Relaxed structures: BaYAgSe3

In BaYAgSe3, every Ag atom was replaced by Li or Na. Each began in the structure of BaYAgSe3, and the atoms and the lattice relaxed within its symmetry.

BaYLiSe3 (Cmcm), relaxed in PBEsol (GPAW):
{"group": "Cmcm", "cell": {"a": 4.211, "b": 13.806, "c": 10.576}, "sites": [["Ba", "4c", 0, 0.2529, 0.25], ["Li", "4c", 0, 0.4711, 0.75], ["Se", "4c", 0, 0.0698, 0.75], ["Se", "8f", 0, 0.3657, 0.5575], ["Y", "4a", 0, 0, 0]]}

BaYNaSe3 (Cmcm), relaxed in PBEsol (GPAW):
{"group": "Cmcm", "cell": {"a": 4.355, "b": 14.033, "c": 10.689}, "sites": [["Ba", "4c", 0, 0.2521, 0.75], ["Na", "4c", 0, 0.473, 0.25], ["Se", "4c", 0, 0.0799, 0.25], ["Se", "8f", 0, 0.3646, 0.0441], ["Y", "4a", 0, 0, 0]]}

BaYNaSe3 (Cmcm), held on the lattice of BaYAgSe3, relaxed in r2SCAN (VASP):
{"group": "Cmcm", "cell": {"a": 4.274, "b": 14.217, "c": 10.748}, "sites": [["Ba", "4c", 0, 0.2532, 0.75], ["Na", "4c", 0, 0.4702, 0.25], ["Se", "4c", 0, 0.0782, 0.25], ["Se", "8f", 0, 0.3644, 0.046], ["Y", "4a", 0, 0, 0]]}

BaYNaSe3 (Cmcm), held on the lattice of BaYAgSe3, relaxed in PBEsol (GPAW):
{"group": "Cmcm", "cell": {"a": 4.212, "b": 14.006, "c": 10.575}, "sites": [["Ba", "4c", 0, 0.2518, 0.25], ["Na", "4c", 0, 0.4689, 0.75], ["Se", "4c", 0, 0.0798, 0.75], ["Se", "8f", 0, 0.3622, 0.5432], ["Y", "4a", 0, 0, 0]]}
